Relaxed structures: TbRu3B2

The amount of O in TbRu3B2 was varied, by putting it in place of one B atom in cells of 36, 18 and 12 atoms. In each cell the atoms and the lattice relaxed.

TbRu3B2 (P6/mmm), spin-polarized, relaxed in PBEsol (our DFT code):
{"group": "P6/mmm", "cell": {"a": 5.446, "c": 2.983}, "sites": [["B", "2c", "1/3", "2/3", 0], ["Ru", "3g", 0, 0.5, 0.5], ["Tb", "1a", 0, 0, 0]]}

TbRu3B2 (P6/mmm), spin-polarized, relaxed in r2SCAN (VASP):
{"group": "P6/mmm", "cell": {"a": 5.483, "c": 3.005}, "sites": [["B", "2c", "1/3", "2/3", 0], ["Ru", "3g", 0, 0.5, 0.5], ["Tb", "1a", 0, 0, 0]]}

O substituting for B in TbRu3B2 (P6/mmm), 8.33% O, spin-polarized, relaxed in PBEsol (our DFT code):
{"group": "R32", "cell": {"a": 9.449, "c": 17.826}, "sites": [["B", "3a", 0, 0, 0], ["B", "6c", 0, 0, 0.1663], ["B", "6c", 0, 0, 0.3332], ["B", "9d", 0, 0.3357, 0], ["B", "9e", 0, 0.339, 0.5], ["O", "3b", 0, 0, 0.5], ["Ru", "18f", 0.0006, 0.1662, 0.418], ["Ru", "18f", 0.0043, 0.1695, 0.0824], ["Ru", "18f", 0.0045, 0.1687, 0.2505], ["Tb", "9d", 0, 0.6636, 0], ["Tb", "9e", 0, 0.6482, 0.5]]}

O substituting for B in TbRu3B2 (P6/mmm), 8.33% O, spin-polarized, relaxed in r2SCAN (VASP):
{"group": "R32", "cell": {"a": 9.519, "c": 18.002}, "sites": [["B", "3a", 0, 0, 0], ["B", "6c", 0, 0, 0.1665], ["B", "6c", 0, 0, 0.3329], ["B", "9d", 0, 0.3355, 0], ["B", "9e", 0, 0.3387, 0.5], ["O", "3b", 0, 0, 0.5], ["Ru", "18f", 0.0007, 0.1664, 0.4175], ["Ru", "18f", 0.0046, 0.1689, 0.2505], ["Ru", "18f", 0.0048, 0.1697, 0.0824], ["Tb", "9d", 0, 0.6639, 0], ["Tb", "9e", 0, 0.6472, 0.5]]}

O substituting for B in TbRu3B2 (P6/mmm), 16.7% O, spin-polarized, relaxed in PBEsol (our DFT code):
{"group": "R32", "cell": {"a": 9.463, "c": 8.882}, "sites": [["B", "6c", 0, 0, 0.1663], ["B", "9e", 0, 0.339, 0.5], ["O", "3b", 0, 0, 0.5], ["Ru", "9d", 0, 0.1666, 0], ["Ru", "18f", 0.0023, 0.1673, 0.3356], ["Tb", "9e", 0, 0.6499, 0.5]]}

O substituting for B in TbRu3B2 (P6/mmm), 16.7% O, spin-polarized, relaxed in r2SCAN (VASP):
{"group": "R32", "cell": {"a": 9.539, "c": 8.97}, "sites": [["B", "6c", 0, 0, 0.1652], ["B", "9e", 0, 0.3387, 0.5], ["O", "3b", 0, 0, 0.5], ["Ru", "9d", 0, 0.1668, 0], ["Ru", "18f", 0.0026, 0.1674, 0.3342], ["Tb", "9e", 0, 0.6495, 0.5]]}
